Relaxed structures: LiInSn

Films of LiInSn with (110) faces were cut to different thicknesses. Each has the bulk's composition, and bare surfaces. The in-plane lattice was held at the bulk's, and all atoms relaxed.

The (110) surface of LiInSn (F-43m), 4.7 Å film, relaxed in PBEsol (VASP):
6
Lattice="6.6807 0 0 0 4.724 0 0 0 15.3619" pbc="T T F"
Sn 1.809 0 6.205
Li 0.099 2.362 6.488
In 3.103 2.362 7.16
In 6.443 0 8.202
Li 3.44 0 8.874
Sn 5.149 2.362 9.157

The (110) surface of LiInSn (F-43m), 7.1 Å film, relaxed in PBEsol (VASP):
9
Lattice="6.6807 0 0 0 4.724 0 0 0 17.7239" pbc="T T F"
Sn 1.654 0 6.18
Li 0.002 2.362 6.415
In 3.052 2.362 6.976
In 0.375 0 8.862
Li 3.354 0 8.862
Sn 5.227 2.362 8.862
In 3.052 2.362 10.748
Li 0.002 2.362 11.309
Sn 1.654 0 11.544

The (110) surface of LiInSn (F-43m), 9.4 Å film, relaxed in PBEsol (VASP):
12
Lattice="6.6807 0 0 0 4.724 0 0 0 20.0858" pbc="T T F"
Sn 1.642 0 6.208
Li 0.008 2.362 6.478
In 3.021 2.362 7.001
In 0.156 0 8.764
Li 3.398 0 8.797
Sn 5.137 2.362 8.894
Sn 1.797 0 11.192
Li 0.057 2.362 11.289
In 3.496 2.362 11.322
In 6.361 0 13.085
Li 3.348 0 13.608
Sn 4.983 2.362 13.878

The (110) surface of LiInSn (F-43m), 11.8 Å film, relaxed in PBEsol (VASP):
15
Lattice="6.6807 0 0 0 4.724 0 0 0 22.4478" pbc="T T F"
Sn 1.62 0 6.19
Li 6.677 2.362 6.455
In 2.996 2.362 6.987
In 0.164 0 8.763
Li 3.375 0 8.817
Sn 5.13 2.362 8.866
Sn 1.719 0 11.224
Li 0.056 2.362 11.224
In 3.397 2.362 11.224
Li 3.375 0 13.631
Sn 5.13 2.362 13.582
In 0.164 0 13.685
In 2.996 2.362 15.461
Li 6.677 2.362 15.992
Sn 1.62 0 16.258
